Computed properties of Ga2AlSbAs2 (Imm2)

Ga2AlSbAs2 was modelled from Ga2AlPAs2 (Imm2; itself made from GaAs by substitution) by replacing P by Sb.

How was it computed?
We optimised the atoms and lattice with plane-wave PBEsol in VASP, keeping the symmetry. We then ran G0W0@PBEsol (VASP) on the result. For comparison we relaxed it with the machine-learned potential PET-OMat-S.

Computing times, on virtual CPUs of a shared server
Method | k-points | One run
PBEsol (VASP) | 6×6×6 | 2 min on 1 CPU
r2SCAN (VASP) | 6×6×6 | 3.5 min on 1 CPU
r2SCANh (VASP) | 4×4×4 | 4.3 min on 8 CPUs
G0W0@PBEsol (VASP) | 3×3×3 | 7.3 min on 16 CPUs
PET-OMat-S | n/a | under 1 s on 1 CPU
One run is the wall time to compute the 6-atom cell from scratch, at fixed geometry with those k-points, plus any analysis of its bands, orbitals and charges, which differs between methods.

The G0W0@PBEsol gap is rough, as its k-mesh is coarse. The hardness isn't simulated, but is estimated as 0.151 times the shear modulus, by Teter's empirical rule. In tests on known covalent crystals, that was typically within 20% of the measured hardness, and at times 50% off. It leaves out the hardening of real samples by alloying, dopants and other defects.

Where are the atoms?
The crystal is orthorhombic (Imm2). Its primitive cell in extended XYZ format, in Å:
6
Lattice="0 -4.1268 0 -4.1255 0 0 2.0627 -2.0634 -8.7247" pbc="T T T"
Al 0 -4.127 -5.666
Sb 0 -2.063 -7.285
Ga 0 -4.127 -0.148
Ga -2.063 -2.063 -2.902
As -2.063 -4.127 -4.286
As 0 -2.063 -1.526

Al has 2 As at 2.48 and 2 Sb at 2.62 Å.

What is known of its stability?
At 0 K, PBEsol finds no imaginary vibration at the zone centre.

What does the calculation predict?
Property | PBEsol | G0W0@PBEsol | PET-OMat-S
Band gap (eV) | 0.39 | 1.18 | n/a
Formation energy (eV/atom) | −0.236 | n/a | −0.269
Volume per atom (Å³) | 24.76 | n/a | 25.81
Bulk modulus (GPa) | 63 | n/a | 55
Vickers hardness estimate (GPa) | 5.5 | n/a | 5.1
Harmonic-mean electron mass (m_e) | 0.036 | n/a | n/a

In PBEsol the gap is direct; the valence edge is mainly Sb p and As p; the conduction edge is mainly Ga s and As s.